Relaxed structures: NiAu2

Films of NiAu2 with (001) faces were cut to different thicknesses. Each has the bulk's composition, and bare surfaces. The in-plane lattice was held at the bulk's, and all atoms relaxed.

The (001) surface of NiAu2 (C2/m), 6.7 Å film, spin-polarized, relaxed in PBEsol:
6
Lattice="2.8281 0 0 -1.414 4.6801 0 0 0 18.4586" pbc="T T F"
Au 0 0.2 6.615
Au 1.414 2.343 7.741
Ni 0 4.361 8.729
Ni 0 1.394 9.73
Au 1.414 3.412 10.718
Au 1.414 0.875 11.843

The (001) surface of NiAu2 (C2/m), 13.4 Å film, spin-polarized, relaxed in PBEsol:
12
Lattice="2.8281 0 0 -1.414 4.6801 0 0 0 25.1655" pbc="T T F"
Au 0 0.204 6.609
Au 1.414 2.339 7.757
Ni 0 4.368 8.714
Ni 0 1.376 9.756
Au 1.414 3.448 10.677
Au 1.414 0.908 11.944
Au 0 3.044 13.222
Au 0 0.505 14.489
Ni 1.414 2.576 15.41
Ni 0 4.264 16.451
Au 0 1.613 17.408
Au 1.414 3.748 18.557

The (001) surface of NiAu2 (C2/m), 20.1 Å film, spin-polarized, relaxed in PBEsol:
18
Lattice="2.8281 0 0 -1.414 4.6801 0 0 0 31.8725" pbc="T T F"
Au 0 0.196 6.6
Au 1.414 2.331 7.758
Ni 0 4.367 8.708
Ni 0 1.373 9.762
Au 1.414 3.447 10.67
Au 1.414 0.907 11.95
Au 0 3.044 13.213
Au 0 0.501 14.508
Ni 1.414 2.585 15.392
Ni 0 4.244 16.48
Au 0 1.649 17.364
Au 1.414 3.785 18.66
Au 1.414 1.243 19.922
Au 0 3.383 21.202
Ni 0 0.777 22.11
Ni 1.414 2.462 23.164
Au 0 4.498 24.114
Au 0 1.954 25.272
